Relaxed structures: NaAlI4

One point defect at a time was put into NaAlI4: Na vacancy; Al vacancy; I vacancy (site 1 of 3). The perfect cell has 24 atoms. Its lattice was held, and the atoms relaxed.

NaAlI4 (Pnma), relaxed in r2SCAN (VASP):
{"group": "Pnma", "cell": {"a": 14.915, "b": 8.22, "c": 8.235}, "sites": [["Al", "4c", 0.1013, 0.25, 0.3051], ["I", "4c", 0.0354, 0.75, 0.8773], ["I", "4c", 0.0512, 0.25, 0.6009], ["I", "8d", 0.2007, 0.0025, 0.2449], ["Na", "4c", 0.1528, 0.75, 0.5541]]}

NaAlI4 (Pnma), relaxed in PBEsol (VASP):
{"group": "Pnma", "cell": {"a": 14.721, "b": 8.047, "c": 8.085}, "sites": [["Al", "4c", 0.1013, 0.25, 0.3018], ["I", "4c", 0.0367, 0.75, 0.885], ["I", "4c", 0.0517, 0.25, 0.6039], ["I", "8d", 0.2021, 0.5023, 0.2402], ["Na", "4c", 0.1519, 0.75, 0.5553]]}

A neutral Na vacancy in NaAlI4 (Pnma), 24-atom cell, spin-polarized, relaxed in r2SCAN (VASP):
23
Lattice="0 8.2199 0 0 0 8.235 14.9154 0 0" pbc="T T T"
Na 5.172 2.055 0.451
I 6.722 6.165 0.845
I 14.469 2.055 0.96
Al 8.987 2.055 1.603
I 3.05 0.024 2.052
I 10.472 0.021 2.094
I 3.05 4.086 2.052
I 10.472 4.089 2.094
Al 1.57 2.055 2.512
I 6.956 2.055 3.118
I 14.124 6.165 3.241
Na 12.693 2.055 3.63
I 0.751 2.055 4.923
I 7.879 6.165 5.118
Al 13.406 6.165 5.665
I 4.388 4.127 6.238
I 11.91 4.135 6.195
I 4.388 8.203 6.238
I 11.91 8.195 6.195
Al 5.871 6.165 6.675
I 0.505 6.165 7.189
I 8.234 2.055 7.407
Na 9.741 6.165 7.745

A neutral Na vacancy in NaAlI4 (Pnma), 24-atom cell, spin-polarized, relaxed in PBEsol (VASP):
23
Lattice="0 8.0472 0 0 0 8.0848 14.7207 0 0" pbc="T T T"
Na 5.104 2.012 0.442
I 6.606 6.035 0.838
I 14.262 2.012 0.889
Al 8.859 2.012 1.597
I 3.031 4.04 2.007
I 3.031 8.031 2.007
I 10.345 4.042 2.093
I 10.345 8.028 2.093
Al 1.541 2.012 2.461
I 6.83 2.012 3.116
I 13.927 6.035 3.144
Na 12.529 2.012 3.558
I 0.732 2.012 4.876
I 7.788 6.035 4.957
Al 13.294 6.035 5.592
I 4.277 0.013 6.066
I 11.781 0.01 6.129
I 4.277 4.01 6.066
I 11.781 4.014 6.129
Al 5.781 6.035 6.508
I 0.573 6.035 7.131
I 8.128 2.012 7.243
Na 9.592 6.035 7.582

A neutral I vacancy (site 1 of 3) in NaAlI4 (Pnma), 24-atom cell, spin-polarized, relaxed in r2SCAN (VASP):
23
Lattice="0 8.2199 0 0 0 8.235 14.9154 0 0" pbc="T T T"
Na 5.176 2.055 0.424
I 6.661 6.165 0.796
I 14.327 2.055 1.058
Al 8.954 2.055 1.612
I 2.969 0.033 1.929
I 2.969 4.077 1.929
I 10.425 0.018 2.121
I 10.425 4.092 2.121
Al 1.489 2.055 2.498
I 6.902 2.055 3.101
I 14.29 6.165 3.393
Na 12.58 2.055 3.764
Na 2.395 6.165 4.388
I 0.811 2.055 4.954
I 7.959 6.165 5.103
Al 13.528 6.165 5.886
I 4.412 4.145 6.089
I 4.412 8.185 6.089
I 11.936 4.125 6.258
I 11.936 8.205 6.258
Al 5.921 6.165 6.596
I 8.199 2.055 7.409
Na 9.768 6.165 7.756

A neutral I vacancy (site 1 of 3) in NaAlI4 (Pnma), 24-atom cell, spin-polarized, relaxed in PBEsol (VASP):
23
Lattice="0 8.0472 0 0 0 8.0848 14.7207 0 0" pbc="T T T"
Na 5.127 2.012 0.424
I 6.575 6.035 0.814
I 14.135 2.012 0.978
Al 8.84 2.012 1.614
I 2.955 4.035 1.887
I 2.955 8.036 1.887
I 10.312 4.045 2.125
I 10.312 8.026 2.125
Al 1.478 2.012 2.437
I 6.792 2.012 3.106
I 14.033 6.035 3.22
Na 12.452 2.012 3.672
Na 2.265 6.035 4.371
I 0.798 2.012 4.897
I 7.871 6.035 4.956
Al 13.38 6.035 5.744
I 4.329 0.004 5.957
I 4.329 4.02 5.957
I 11.797 0.018 6.186
I 11.797 4.006 6.186
Al 5.842 6.035 6.461
I 8.111 2.012 7.253
Na 9.629 6.035 7.604
